Te4AsP3Cl4 (P3m1)

Te4AsP3Cl4 was derived from TeAsCl (P3m1) by replacing 75% of the As by P in an ordered pattern.

How was it computed?
HSE06+D3: hybrid DFT (VASP), gave the structure
r2SCAN+D3(BJ): meta-GGA DFT (our DFT code), relaxed for itself
HISS+SOC: hybrid DFT (our DFT code), at the HSE06+D3 geometry

Computing times, on virtual CPUs of a shared AMD EPYC server
Method | k-points | One run
HSE06+D3 (VASP) | 3×2×2 | not given
r2SCAN+D3(BJ) (our DFT code) | 5×4×4 | 50 s on 1 CPU
GLLB-SC (GPAW) | 5×4×4 | not given
HLE17 (VASP) | 5×4×4 | not given
HISS+SOC (our DFT code) | 3×2×2 | 1.8 min on 4 CPUs
One run is the wall time to compute the 12-atom cell from scratch, at fixed geometry with those k-points, plus any analysis of its bands, orbitals and charges, which differs between methods. Semilocal runs correct the energies, forces and stresses of HSE06+D3 (VASP) for a coarse k-mesh, and a single run's time leaves them out.

The formation energy's elemental references include orthorhombic P. HSE06+D3 (VASP): In tests on layered crystals, this functional mostly had a layer's own lattice within 1%, but put the layers 2 to 3% too far apart. HISS is a doubly range-separated hybrid on PBE, with exact exchange only at middle range. The HSE06+D3 k-mesh is coarse, which can put its gap about 0.05 eV off.

Where are the atoms?
The crystal is trigonal (P3m1). Its primitive cell in extended XYZ format, in Å:
12
Lattice="0 0 6.5974 7.5665 0 0 3.7832 6.5528 0" pbc="T T T"
Cl 1.892 1.092 5.344
Cl 3.981 4.254 4.743
Cl 5.675 1.321 4.743
Cl 7.369 4.254 4.743
P 0.055 0.032 0.288
P 1.892 3.213 0.288
P 3.728 0.032 0.288
As 5.675 3.276 5.971
Te 7.545 2.197 1.607
Te 9.458 5.461 1.795
Te 3.805 2.197 1.607
Te 5.675 5.435 1.607

What does the calculation predict?
Property | Method and value
Band gap (eV) | HSE06+D3 gives 1.60, r2SCAN+D3(BJ) gives 1.07, HISS+SOC gives 1.73
Formation energy (eV/atom) | r2SCAN+D3(BJ) gives −0.256
Volume per atom (Å³) | HSE06+D3 gives 27.26, r2SCAN+D3(BJ) gives 25.49
Harmonic-mean electron mass (m_e) | r2SCAN+D3(BJ) gives 0.231

In HSE06+D3 the gap is nearly direct in this ordered cell. rVV10 in our DFT code disagrees on the band gap, giving 0.61 eV.

What is known of its stability?
At 0 K, HSE06+D3 finds it unstable, with imaginary vibration at the zone centre (down to 116i cm⁻¹), though rVV10 in our DFT code finds no imaginary vibration at the zone centre.